Relaxed structures: NbMo2S3Se3

In NbMo2S3Se3, every Nb atom was replaced by Sn or Re. Each began in the structure of NbMo2S3Se3, and the atoms and the lattice relaxed within its symmetry.

SnMo2S3Se3 (P3m1), relaxed in r2SCAN+D3(BJ) (VASP):
{"group": "P3m1", "cell": {"a": 3.375, "c": 18.886}, "sites": [["Mo", "1a", 0, 0, 0.9941], ["Mo", "1c", "2/3", "1/3", 0.3355], ["S", "1a", 0, 0, 0.7574], ["S", "1b", "1/3", "2/3", 0.4138], ["S", "1c", "2/3", "1/3", 0.9158], ["Se", "1a", 0, 0, 0.5759], ["Se", "1b", "1/3", "2/3", 0.2483], ["Se", "1c", "2/3", "1/3", 0.0812], ["Sn", "1b", "1/3", "2/3", 0.6719]]}

SnMo2S3Se3 (P3m1), relaxed in rev-vdW-DF2 (VASP):
{"group": "P3m1", "cell": {"a": 3.343, "c": 19.18}, "sites": [["Mo", "1a", 0, 0, 0.9959], ["Mo", "1c", "2/3", "1/3", 0.3338], ["S", "1a", 0, 0, 0.7614], ["S", "1b", "1/3", "2/3", 0.4118], ["S", "1c", "2/3", "1/3", 0.9177], ["Se", "1a", 0, 0, 0.5685], ["Se", "1b", "1/3", "2/3", 0.2463], ["Se", "1c", "2/3", "1/3", 0.0832], ["Sn", "1b", "1/3", "2/3", 0.6752]]}

ReMo2S3Se3 (P3m1), relaxed in rev-vdW-DF2 (VASP):
{"group": "P3m1", "cell": {"a": 3.223, "c": 18.901}, "sites": [["Mo", "1a", 0, 0, 0.9894], ["Mo", "1c", "2/3", "1/3", 0.3401], ["Re", "1b", "1/3", "2/3", 0.674], ["S", "1a", 0, 0, 0.7523], ["S", "1b", "1/3", "2/3", 0.4215], ["S", "1c", "2/3", "1/3", 0.908], ["Se", "1a", 0, 0, 0.5793], ["Se", "1b", "1/3", "2/3", 0.2491], ["Se", "1c", "2/3", "1/3", 0.0802]]}
